Relaxed structures: ZrTa2C2Si

In ZrTa2C2Si, every Zr atom was replaced by Ti, Nb or Hf. Each began in the structure of ZrTa2C2Si, and the atoms and the lattice relaxed within its symmetry.

NbTa2C2Si (P-3m1), held on the lattice of ZrTa2C2Si, relaxed in PBEsol (VASP):
{"group": "P-3m1", "cell": {"a": 3.174, "c": 9.269}, "sites": [["C", "2d", "1/3", "2/3", 0.8557], ["Nb", "1a", 0, 0, 0], ["Si", "1b", 0, 0, 0.5], ["Ta", "2d", "1/3", "2/3", 0.2672]]}
